Sn2Ge3STe4 (C2/m)

The starting structure is that of GeTe (Fm-3m), with 1/5 of the Te replaced by S and 2/5 of the Ge replaced by Sn in one ordered arrangement.

How was it computed?
r2SCAN: meta-GGA DFT (VASP), gave the structure
HSE06: hybrid DFT (VASP), at the r2SCAN geometry
PBEsol: plane-wave DFT (VASP), relaxed for itself

Computing times, on virtual CPUs of a shared AMD EPYC server
Method | k-points | One run
r2SCAN (VASP) | 7×7×7 | not given
r2SCAN (GPAW) | 7×7×7 | 56 min on 8 CPUs
PBEsol (VASP) | 7×7×7 | not given
rMS-RPBEl (VASP) | 7×7×7 | not given
HSE06 (VASP) | 4×4×4 | not given
One run is the wall time to compute the 10-atom cell from scratch, at fixed geometry with those k-points, plus any analysis of its bands, orbitals and charges, which differs between methods.

A machine-learned potential finds that this structure, once disturbed, distorts and gains at least 22 meV per atom. Spin-orbit coupling is left out of the properties listed below, though the crystal holds Te. The formation energy's elemental references include the S8 molecule.

What does the calculation predict?
Band gap (eV): r2SCAN gives 0.24, HSE06 gives 0.42, PBEsol gives 0.00
Formation energy (eV/atom): r2SCAN gives −0.100, PBEsol gives −0.173
Volume per atom (Å³): r2SCAN gives 27.47, PBEsol gives 26.34

The r2SCAN gap is so narrow that the bands may be crossed or inverted.

What is known of its stability?
At 0 K, the machine-learned potential SevenNet-l3i5 finds it unstable, with imaginary vibration at the zone centre (down to 99i cm⁻¹).

Where are the atoms?
data_Sn2Ge3STe4
_symmetry_space_group_name_H-M 'C2/m'
_symmetry_Int_Tables_number 12
_cell_length_a 14.238
_cell_length_b 4.277
_cell_length_c 10.371
_cell_angle_alpha 90
_cell_angle_beta 119.54
_cell_angle_gamma 90
loop_
_atom_site_label
_atom_site_fract_x
_atom_site_fract_y
_atom_site_fract_z
S1 0 0 0
Ge1 0.4065 0 0.0978
Ge2 0 0 0.5
Sn1 0.1846 0 0.2728
Te1 0.596 0 0.401
Te2 0.1868 0 0.8081